Relaxed structures: Sr2ZrRuO6

In Sr2ZrRuO6, every Sr atom was replaced by Ca, Ba or Pb. Each began in the structure of Sr2ZrRuO6, and the atoms and the lattice relaxed within its symmetry.

Ba2ZrRuO6 (P4/mmm), spin-polarized, not the ground state, relaxed in PBEsol (VASP):
{"group": "P4/mmm", "cell": {"a": 4.095, "c": 8.184}, "sites": [["Ba", "2h", 0.5, 0.5, 0.2586], ["O", "2e", 0, 0.5, 0.5], ["O", "2f", 0, 0.5, 0], ["O", "2g", 0, 0, 0.257], ["Ru", "1b", 0, 0, 0.5], ["Zr", "1a", 0, 0, 0]]}

Ca2ZrRuO6 (P4/mmm), held on the lattice of Sr2ZrRuO6, relaxed in PBEsol (VASP):
{"group": "P4/mmm", "cell": {"a": 4.016, "c": 8.072}, "sites": [["Ca", "2h", 0.5, 0.5, 0.2624], ["O", "2e", 0, 0.5, 0.5], ["O", "2f", 0, 0.5, 0], ["O", "2g", 0, 0, 0.2569], ["Ru", "1b", 0, 0, 0.5], ["Zr", "1a", 0, 0, 0]]}
